Relaxed structures: Pb3HfZr2O9

Biaxial strain was applied to Pb3HfZr2O9 in the (0001) plane. Positive strain is tensile. The atoms and the rest of the lattice relaxed, so that the only stress is the imposed one.

Pb3HfZr2O9 (P3m1), relaxed in LAK (VASP):
{"group": "P3m1", "cell": {"a": 5.93, "c": 7.377}, "sites": [["Hf", "1b", "1/3", "2/3", 0.3499], ["O", "3d", 0.1751, 0.3503, 0.1526], ["O", "3d", 0.3183, 0.1591, 0.8179], ["O", "3d", 0.5061, 0.0121, 0.4827], ["Pb", "1a", 0, 0, 0.567], ["Pb", "1b", "1/3", "2/3", 0.8997], ["Pb", "1c", "2/3", "1/3", 0.2347], ["Zr", "1a", 0, 0, 0.0204], ["Zr", "1c", "2/3", "1/3", 0.6841]]}

Pb3HfZr2O9 (P3m1), -1.5% biaxial strain in the (0001) plane, relaxed in PBEsol (VASP):
{"group": "P3m1", "cell": {"a": 5.764, "c": 7.378}, "sites": [["Hf", "1b", "1/3", "2/3", 0.3475], ["O", "3d", 0.1756, 0.3513, 0.1534], ["O", "3d", 0.3167, 0.1583, 0.8188], ["O", "3d", 0.5073, 0.0146, 0.484], ["Pb", "1a", 0, 0, 0.5668], ["Pb", "1b", "1/3", "2/3", 0.8998], ["Pb", "1c", "2/3", "1/3", 0.2343], ["Zr", "1a", 0, 0, 0.0171], ["Zr", "1c", "2/3", "1/3", 0.6813]]}

Pb3HfZr2O9 (P3m1), -1.5% biaxial strain in the (0001) plane, relaxed in LAK (VASP):
{"group": "P3m1", "cell": {"a": 5.841, "c": 7.467}, "sites": [["Hf", "1b", "1/3", "2/3", 0.3487], ["O", "3d", 0.175, 0.35, 0.1534], ["O", "3d", 0.3184, 0.1592, 0.8185], ["O", "3d", 0.5061, 0.0122, 0.4832], ["Pb", "1a", 0, 0, 0.5662], ["Pb", "1b", "1/3", "2/3", 0.8993], ["Pb", "1c", "2/3", "1/3", 0.2341], ["Zr", "1a", 0, 0, 0.019], ["Zr", "1c", "2/3", "1/3", 0.6827]]}

Pb3HfZr2O9 (P3m1), +1.5% biaxial strain in the (0001) plane, relaxed in PBEsol (VASP):
{"group": "P3m1", "cell": {"a": 5.939, "c": 7.179}, "sites": [["Hf", "1b", "1/3", "2/3", 0.3501], ["O", "3d", 0.1761, 0.3522, 0.1521], ["O", "3d", 0.316, 0.158, 0.8178], ["O", "3d", 0.5074, 0.0148, 0.4832], ["Pb", "1a", 0, 0, 0.5673], ["Pb", "1b", "1/3", "2/3", 0.8995], ["Pb", "1c", "2/3", "1/3", 0.2345], ["Zr", "1a", 0, 0, 0.0203], ["Zr", "1c", "2/3", "1/3", 0.6845]]}

Pb3HfZr2O9 (P3m1), +1.5% biaxial strain in the (0001) plane, relaxed in LAK (VASP):
{"group": "P3m1", "cell": {"a": 6.019, "c": 7.294}, "sites": [["Hf", "1b", "1/3", "2/3", 0.3513], ["O", "3d", 0.1752, 0.3504, 0.1519], ["O", "3d", 0.3183, 0.1591, 0.8173], ["O", "3d", 0.506, 0.0119, 0.4821], ["Pb", "1a", 0, 0, 0.5677], ["Pb", "1b", "1/3", "2/3", 0.9002], ["Pb", "1c", "2/3", "1/3", 0.2351], ["Zr", "1a", 0, 0, 0.0218], ["Zr", "1c", "2/3", "1/3", 0.6856]]}

Pb3HfZr2O9 (P3m1), +3% biaxial strain in the (0001) plane, relaxed in PBEsol (VASP):
{"group": "P3m1", "cell": {"a": 6.027, "c": 7.088}, "sites": [["Hf", "1b", "1/3", "2/3", 0.3513], ["O", "3d", 0.1762, 0.3524, 0.1515], ["O", "3d", 0.3159, 0.1579, 0.8174], ["O", "3d", 0.5074, 0.0148, 0.4828], ["Pb", "1a", 0, 0, 0.5674], ["Pb", "1b", "1/3", "2/3", 0.8992], ["Pb", "1c", "2/3", "1/3", 0.2345], ["Zr", "1a", 0, 0, 0.0218], ["Zr", "1c", "2/3", "1/3", 0.6861]]}

Pb3HfZr2O9 (P3m1), +3% biaxial strain in the (0001) plane, relaxed in LAK (VASP):
{"group": "P3m1", "cell": {"a": 6.108, "c": 7.218}, "sites": [["Hf", "1b", "1/3", "2/3", 0.3525], ["O", "3d", 0.1751, 0.3503, 0.1512], ["O", "3d", 0.3184, 0.1592, 0.8166], ["O", "3d", 0.5057, 0.0115, 0.4817], ["Pb", "1a", 0, 0, 0.568], ["Pb", "1b", "1/3", "2/3", 0.9005], ["Pb", "1c", "2/3", "1/3", 0.2356], ["Zr", "1a", 0, 0, 0.0232], ["Zr", "1c", "2/3", "1/3", 0.6872]]}

Pb3HfZr2O9 (P3m1), +3% biaxial strain in the (0001) plane, other dimensions held, relaxed in PBEsol (VASP):
{"group": "P3m1", "cell": {"a": 6.027, "c": 7.276}, "sites": [["Hf", "1b", "1/3", "2/3", 0.3497], ["O", "3d", 0.1755, 0.3509, 0.1501], ["O", "3d", 0.3175, 0.1587, 0.8158], ["O", "3d", 0.5067, 0.0133, 0.4809], ["Pb", "1a", 0, 0, 0.5736], ["Pb", "1b", "1/3", "2/3", 0.9059], ["Pb", "1c", "2/3", "1/3", 0.241], ["Zr", "1a", 0, 0, 0.0201], ["Zr", "1c", "2/3", "1/3", 0.6845]]}

Pb3HfZr2O9 (P3m1), +3% biaxial strain in the (0001) plane, other dimensions held, relaxed in LAK (VASP):
{"group": "P3m1", "cell": {"a": 6.108, "c": 7.377}, "sites": [["Hf", "1b", "1/3", "2/3", 0.3523], ["O", "3d", 0.1745, 0.349, 0.1496], ["O", "3d", 0.3198, 0.1599, 0.815], ["O", "3d", 0.5052, 0.0103, 0.4797], ["Pb", "1a", 0, 0, 0.5733], ["Pb", "1b", "1/3", "2/3", 0.906], ["Pb", "1c", "2/3", "1/3", 0.2408], ["Zr", "1a", 0, 0, 0.023], ["Zr", "1c", "2/3", "1/3", 0.687]]}
